Trigonal Hf2STe3 from first principles

Hf2STe3 was built from Hf2SeTe3 (P-3m1) by replacing Se by S.

Structure relaxed by r2SCAN+D3(BJ) in the program VASP. Relaxed separately: rev-vdW-DF2 (Quantum ESPRESSO) and the machine-learned potential MACE-MPA-0+D3(BJ).

Computing times, on virtual CPUs of a shared Intel Xeon server
Method | k-points | One run
r2SCAN+D3(BJ) (VASP) | 4×4×4 | not given
r2SCAN+D3(BJ) (GPAW) | 4×4×4 | 7 min on 4 CPUs
rev-vdW-DF2 (Quantum ESPRESSO) | 4×4×4 | not given
HSE06+D3(BJ) (VASP) | 2×2×2 | not given
MACE-MPA-0+D3(BJ) | n/a | under 1 s on 1 CPU
One run is the wall time to compute the 12-atom cell from scratch, at fixed geometry with those k-points, plus any analysis of its bands, orbitals and charges, which differs between methods.

The formation energy's elemental references include the S8 molecule.

The crystal is trigonal (P-3m1). Its primitive cell in extended XYZ format, in Å:
12
Lattice="7.7263 0 0 -3.8631 6.6911 0 0 0 6.749" pbc="T T T"
S 3.863 2.23 5.483
S 0 4.461 1.267
Te 1.927 1.113 1.805
Te 1.936 5.578 4.944
Te 5.799 1.113 1.805
Te -1.936 5.578 4.944
Te 3.863 4.466 1.805
Te 0 2.225 4.944
Hf 0 0 0
Hf 1.932 3.346 0
Hf 3.863 0 0
Hf -1.932 3.346 0

Property | r2SCAN+D3(BJ) | rev-vdW-DF2 | MACE-MPA-0+D3(BJ)
Formation energy (eV/atom) | −1.185 | −1.041 | −1.006
Volume per atom (Å³) | 29.08 | 28.82 | 27.48
Bulk modulus (GPa) | 27 | 26 | 27
Shear modulus (GPa) | 19 | 19 | 20

It has no band gap in r2SCAN+D3(BJ). The hybrid ωB97X in the program VASP has no result, as it ends with partly filled bands, in which exact exchange at long range can trap a run.

At 0 K, MACE-MPA-0+D3(BJ) finds no imaginary vibration in a supercell of 24 atoms.